Relaxed structures: Li3Cd

Films of Li3Cd with (110) faces were cut to different thicknesses. Each has the bulk's composition, and bare surfaces. The in-plane lattice was held at the bulk's, and all atoms relaxed.

The (110) surface of Li3Cd (Fm-3m), 4.7 Å film, relaxed in PBEsol (Quantum ESPRESSO):
8
Lattice="4.6466 0 0 0 6.5713 0 0 0 15.3275" pbc="T T F"
Li 0 1.767 6.04
Li 0 4.804 6.04
Li 2.323 0 6.781
Cd 2.323 3.286 6.987
Cd 0 0 8.34
Li 0 3.286 8.546
Li 2.323 1.518 9.288
Li 2.323 5.053 9.288

The (110) surface of Li3Cd (Fm-3m), 9.3 Å film, relaxed in PBEsol (Quantum ESPRESSO) (doubtful):
16
Lattice="4.6466 0 0 0 6.5713 0 0 0 19.9825" pbc="T T F"
Li 0 1.701 6.275
Li 0 4.87 6.275
Li 2.323 0 6.841
Cd 2.323 3.286 6.868
Cd 0 0 8.585
Li 0 3.286 8.636
Li 2.323 1.625 9.087
Li 2.323 4.947 9.087
Li 0 1.661 10.895
Li 0 4.91 10.895
Li 2.323 0 11.347
Cd 2.323 3.286 11.397
Cd 0 0 13.115
Li 0 3.286 13.141
Li 2.323 1.585 13.707
Li 2.323 4.986 13.707
